Relaxed structures: NaLaHf2O6

In NaLaHf2O6, every Hf atom was replaced by Ti or Zr. Each began in the structure of NaLaHf2O6, and the atoms and the lattice relaxed within its symmetry.

NaLaTi2O6 (Cmmm), unstable to distortion according to a learned potential, relaxed in PBE:
{"group": "Cmmm", "cell": {"a": 7.771, "b": 7.774, "c": 3.929}, "sites": [["La", "2a", 0, 0, 0], ["Na", "2b", 0, 0.5, 0], ["O", "4e", 0.25, 0.25, 0], ["O", "4h", 0.2285, 0.5, 0.5], ["O", "4j", 0, 0.2079, 0.5], ["Ti", "4f", 0.25, 0.25, 0.5]]}

NaLaTi2O6 (Cmmm), held on the lattice of NaLaHf2O6, relaxed in PBE:
{"group": "Cmmm", "cell": {"a": 8.081, "b": 8.17, "c": 4.144}, "sites": [["La", "2a", 0, 0, 0], ["Na", "2b", 0, 0.5, 0], ["O", "4e", 0.25, 0.25, 0], ["O", "4h", 0.2469, 0, 0.5], ["O", "4j", 0, 0.2256, 0.5], ["Ti", "4f", 0.25, 0.25, 0.5]]}
